Relaxed structures: ScAlN2

Hydrostatic pressure was applied to ScAlN2. The atoms and the lattice relaxed at each pressure.

ScAlN2 (I41/amd), relaxed in PBEsol (VASP):
{"group": "I4_1/amd", "origin": 2, "cell": {"a": 4.355, "c": 8.352}, "sites": [["Al", "4b", 0, 0.25, 0.375], ["N", "8e", 0, 0.25, 0.1368], ["Sc", "4a", 0, 0.25, 0.875]]}

ScAlN2 (I41/amd), relaxed in TM (VASP):
{"group": "I4_1/amd", "origin": 2, "cell": {"a": 4.374, "c": 8.374}, "sites": [["Al", "4b", 0, 0.25, 0.375], ["N", "8e", 0, 0.25, 0.138], ["Sc", "4a", 0, 0.25, 0.875]]}

ScAlN2 (I41/amd), at 4 GPa, relaxed in PBEsol (VASP):
{"group": "I4_1/amd", "origin": 2, "cell": {"a": 4.327, "c": 8.319}, "sites": [["Al", "4b", 0, 0.25, 0.375], ["N", "8e", 0, 0.25, 0.1367], ["Sc", "4a", 0, 0.25, 0.875]]}

ScAlN2 (I41/amd), at 4 GPa, relaxed in r2SCAN (VASP):
{"group": "I4_1/amd", "origin": 2, "cell": {"a": 4.345, "c": 8.336}, "sites": [["Al", "4b", 0, 0.25, 0.375], ["N", "8e", 0, 0.25, 0.138], ["Sc", "4a", 0, 0.25, 0.875]]}

ScAlN2 (I41/amd), at 4 GPa, relaxed in TM (VASP):
{"group": "I4_1/amd", "origin": 2, "cell": {"a": 4.345, "c": 8.34}, "sites": [["Al", "4b", 0, 0.25, 0.375], ["N", "8e", 0, 0.25, 0.1379], ["Sc", "4a", 0, 0.25, 0.875]]}

ScAlN2 (I41/amd), at 8 GPa, relaxed in PBEsol (VASP):
{"group": "I4_1/amd", "origin": 2, "cell": {"a": 4.3, "c": 8.286}, "sites": [["Al", "4b", 0, 0.25, 0.375], ["N", "8e", 0, 0.25, 0.1367], ["Sc", "4a", 0, 0.25, 0.875]]}

ScAlN2 (I41/amd), at 8 GPa, relaxed in r2SCAN (VASP):
{"group": "I4_1/amd", "origin": 2, "cell": {"a": 4.319, "c": 8.305}, "sites": [["Al", "4b", 0, 0.25, 0.375], ["N", "8e", 0, 0.25, 0.138], ["Sc", "4a", 0, 0.25, 0.875]]}

ScAlN2 (I41/amd), at 8 GPa, relaxed in TM (VASP):
{"group": "I4_1/amd", "origin": 2, "cell": {"a": 4.319, "c": 8.307}, "sites": [["Al", "4b", 0, 0.25, 0.375], ["N", "8e", 0, 0.25, 0.1379], ["Sc", "4a", 0, 0.25, 0.875]]}

ScAlN2 (I41/amd), at 12 GPa, relaxed in PBEsol (VASP):
{"group": "I4_1/amd", "origin": 2, "cell": {"a": 4.276, "c": 8.254}, "sites": [["Al", "4b", 0, 0.25, 0.375], ["N", "8e", 0, 0.25, 0.1367], ["Sc", "4a", 0, 0.25, 0.875]]}

ScAlN2 (I41/amd), at 12 GPa, relaxed in r2SCAN (VASP):
{"group": "I4_1/amd", "origin": 2, "cell": {"a": 4.295, "c": 8.275}, "sites": [["Al", "4b", 0, 0.25, 0.375], ["N", "8e", 0, 0.25, 0.1379], ["Sc", "4a", 0, 0.25, 0.875]]}

ScAlN2 (I41/amd), at 12 GPa, relaxed in TM (VASP):
{"group": "I4_1/amd", "origin": 2, "cell": {"a": 4.295, "c": 8.275}, "sites": [["Al", "4b", 0, 0.25, 0.375], ["N", "8e", 0, 0.25, 0.1378], ["Sc", "4a", 0, 0.25, 0.875]]}
